Tetragonal Mn3Pt4In from first principles

This crystal was modelled from Mn3Pd4In (I4/mmm) by replacing Pd by Pt.

Structure relaxed by PBEsol in the program VASP. Relaxed separately: the machine-learned potential MACE-MPA-0.

Computing times, on virtual CPUs of a shared Intel Xeon server
Method | k-points | One run
PBEsol (VASP) | 9×9×9 | not given
r2SCAN (VASP) | 9×9×9 | not given
MACE-MPA-0 | n/a | under 1 s on 1 CPU
PBEsol+DMFT (w2dynamics) | 8×8×8 | 8.2 min on 8 CPUs
One run is the wall time to compute the 8-atom cell from scratch, at fixed geometry with those k-points, plus any analysis of its bands, orbitals and charges, which differs between methods. DMFT's k-points and times are for primitive cells, which can have fewer atoms, and one run covers its bands and all the iterations of its loop.

The formation energy's elemental references include antiferromagnetic fcc Mn. The density of states is a broadened average over interpolated bands, and can be 20% or more from the value at the Fermi level itself. Bulk Mn3Pt4In was computed with parallel spins. At its relaxed geometry under PBEsol, one antiparallel start ends about 160 meV per magnetic atom lower, so the moment, gap and stability given are not the ground state's.

Formation energy (eV/atom): PBEsol gives −0.328, MACE-MPA-0 gives −0.425
Spin moment per atom (μB): PBEsol gives 1.59
Volume per atom (Å³): PBEsol gives 15.03, MACE-MPA-0 gives 15.68
Bulk modulus (GPa): MACE-MPA-0 gives 172
Density of states at E_F (states/eV per atom): PBEsol gives 0.33

It has no band gap in PBEsol, and the states at the Fermi level are mainly Mn d and Pt d. Dynamical mean-field theory (PBEsol+DMFT in w2dynamics; U = 6 eV and J = 0.76 eV on Mn d) describes the paramagnet at 600 K. Such results depend on U and J. The paramagnet is a bad metal, in which d electrons of Mn scatter too strongly to form quasiparticles, so it has no mass enhancement. It has unscreened d moments of up to 3.9 μB.

At 0 K, MACE-MPA-0 finds no imaginary vibration in a supercell of 32 atoms.

The crystal is tetragonal (I4/mmm). Its primitive cell in extended XYZ format, in Å:
8
Lattice="0 -4.0587 0 -4.0587 0 0 2.0293 -2.0293 -7.2992" pbc="T T T"
Mn 0 0 0
Mn -2.029 -2.029 -3.635
Mn 0 -4.059 -3.664
Pt -2.029 -4.059 -5.399
Pt 0 -2.029 -1.9
Pt 0 -2.029 -5.399
Pt -2.029 -4.059 -1.9
In -2.029 -2.029 0